Crystal record: Li2TaOsS6 (R3)

This crystal was modelled from Li2TaOsO6 (R3; itself made from LiOsO3 by substitution) by replacing O by S.

How was it computed?
We optimised the atoms and lattice with plane-wave PBEsol in VASP, keeping the symmetry. For comparison we relaxed it with the machine-learned potential MACE-MPA-0.

Computing times, on virtual CPUs of a shared server
Method | k-points | One run
PBEsol (VASP) | 6×6×6 | not given
r2SCAN (Quantum ESPRESSO) | 6×6×6 | 6.1 min on 16 CPUs
MACE-MPA-0 | n/a | under 1 s on 1 CPU
One run is the wall time to compute the 10-atom cell from scratch, at fixed geometry with those k-points, plus any analysis of its bands, orbitals and charges, which differs between methods.

The density of states is a broadened average over interpolated bands, and can be 20% or more from the value at the Fermi level itself. The formation energy's elemental references include the S8 molecule. A review of the runs doubts the density of states, as the k-mesh, or the interpolation on it, may be too coarse.

What does the calculation predict?
Property | Method and value
Formation energy (eV/atom) | PBEsol gives −0.671, MACE-MPA-0 gives −0.603
Volume per atom (Å³) | PBEsol gives 17.17, MACE-MPA-0 gives 18.21
Bulk modulus (GPa) | MACE-MPA-0 gives 51
Density of states at E_F (states/eV per atom) | PBEsol gives 0.74

It has no band gap in PBEsol, and the states at the Fermi level are mainly Os d and S p.

What is known of its stability?
At 0 K, MACE-MPA-0 finds no imaginary vibration in a supercell of 80 atoms.

Where are the atoms?
The crystal is trigonal (R3). Its primitive cell in extended XYZ format, in Å:
10
Lattice="3.0633 1.7686 5.2826 -3.0633 1.7686 5.2826 0 -3.5372 5.2826" pbc="T T T"
Li 0 0 10.998
Li 0 0 3.08
S 0.864 -1.716 6.712
S 1.054 1.607 6.712
S -1.918 0.109 6.712
S -1.049 -1.662 9.331
S 1.964 -0.077 9.331
S -0.915 1.739 9.331
Ta 0 0 0.146
Os 0 0 8.082